Relaxed structures: CoNiSi4

Films of CoNiSi4 with (101) faces were cut to different thicknesses. Each has the bulk's composition, and bare surfaces. Indices refer to the conventional cell of the ordered crystal (P4/mmm). On the cubic axes of the simpler crystal in which Co and Ni aren't told apart, (101) is of the type {111}. The in-plane lattice was held at the bulk's, and all atoms relaxed.

The (101) surface of CoNiSi4 (P4/mmm), 6.2 Å film, relaxed in PBE (Quantum ESPRESSO):
12
Lattice="6.5817 0 0 0 3.8111 0 0 0 17.6859" pbc="T T F"
Si 6.56 0 6.598
Si 3.34 1.906 6.63
Co 4.4 0 7.305
Ni 1.111 1.906 7.271
Si 2.224 0 8.07
Si 5.49 1.906 8.051
Si 4.381 0 9.616
Si 1.115 1.906 9.635
Co 2.205 0 10.381
Ni 5.494 1.906 10.415
Si 0.046 0 11.088
Si 3.265 1.906 11.056

The (101) surface of CoNiSi4 (P4/mmm), 9.3 Å film, relaxed in PBE (Quantum ESPRESSO):
18
Lattice="6.5817 0 0 0 3.8111 0 0 0 20.7922" pbc="T T F"
Si 6.563 0 6.551
Si 3.346 1.906 6.58
Ni 1.11 1.906 7.24
Co 4.397 0 7.268
Si 5.483 1.906 8.046
Si 2.213 0 8.064
Si 4.382 0 9.562
Si 1.139 1.906 9.597
Co 2.21 0 10.396
Ni 5.5 1.906 10.396
Si 0.038 0 11.231
Si 3.28 1.906 11.195
Si 2.206 0 12.728
Si 5.518 1.906 12.746
Co 0.023 0 13.525
Ni 3.309 1.906 13.552
Si 4.437 0 14.242
Si 1.073 1.906 14.212

The (101) surface of CoNiSi4 (P4/mmm), 12.4 Å film, relaxed in PBE (Quantum ESPRESSO):
24
Lattice="6.5817 0 0 0 3.8111 0 0 0 23.8984" pbc="T T F"
Si 0.017 0 6.591
Si 3.383 1.906 6.633
Co 4.445 0 7.319
Ni 1.154 1.906 7.266
Si 5.532 1.906 8.045
Si 2.258 0 8.06
Si 4.397 0 9.606
Si 1.151 1.906 9.611
Co 2.221 0 10.394
Ni 5.517 1.906 10.402
Si 0.051 0 11.191
Si 3.297 1.906 11.155
Si 2.182 0 12.707
Si 5.518 1.906 12.744
Co 0.012 0 13.505
Ni 3.298 1.906 13.496
Si 4.418 0 14.293
Si 1.082 1.906 14.288
Si 6.557 0 15.838
Si 3.282 1.906 15.854
Co 4.369 0 16.58
Ni 1.079 1.906 16.632
Si 2.216 0 17.307
Si 5.432 1.906 17.266
